Tetragonal TiW3Co8 from first principles

TiW3Co8 was built from TiNb3Co8 (P-4m2; itself made from NbCo2 by substitution) by replacing Nb by W.

The geometry is from PBEsol (VASP, 450 eV cutoff) under symmetry constraints. Single-point runs followed with r2SCAN (VASP). Values from the machine-learned potential PET-OMat-S follow a separate relaxation.

Computing times, on virtual CPUs of a shared server
Method | k-points | One run
PBEsol (VASP) | 7×7×5 | 4.2 min on 4 CPUs
r2SCAN (VASP) | 7×7×5 | 7.2 min on 8 CPUs
PET-OMat-S | n/a | under 1 s on 1 CPU
One run is the wall time to compute the 12-atom cell from scratch, at fixed geometry with those k-points, plus any analysis of its bands, orbitals and charges, which differs between methods.

The density of states is a broadened average over interpolated bands, and can be 20% or more from the value at the Fermi level itself. The spins were started parallel, and another order may lie lower.

data_TiW3Co8
_symmetry_space_group_name_H-M 'P-4m2'
_symmetry_Int_Tables_number 115
_cell_length_a 4.622
_cell_length_b 4.622
_cell_length_c 6.533
_cell_angle_alpha 90
_cell_angle_beta 90
_cell_angle_gamma 90
loop_
_atom_site_label
_atom_site_fract_x
_atom_site_fract_y
_atom_site_fract_z
Ti1 0.5 0.5 0.5
Co1 0 0.2492 0.3751
Co2 0.2491 0.5 0.1253
W1 0 0 0
W2 0.5 0 0.2432

Formation energy (eV/atom): PBEsol gives −0.095, PET-OMat-S gives −0.059
Spin moment per atom (μB): PBEsol gives 0.17, r2SCAN gives 1.03
Volume per atom (Å³): PBEsol gives 11.63, PET-OMat-S gives 12.05
Density of states within 0.4 eV of E_F (states/eV per atom): PBEsol gives 1.54, r2SCAN gives 1.12

It has no band gap in PBEsol, and the states at the Fermi level are mainly Co d. With 9×9×6 k-points in place of 7×7×5, PBEsol gives a spin moment per atom of 0.20 μB. PW91 in the program GPAW has no result, as it didn't converge within the allowed steps.

At 0 K, PET-OMat-S finds it unstable, with imaginary vibration at the zone centre (down to 67i cm⁻¹).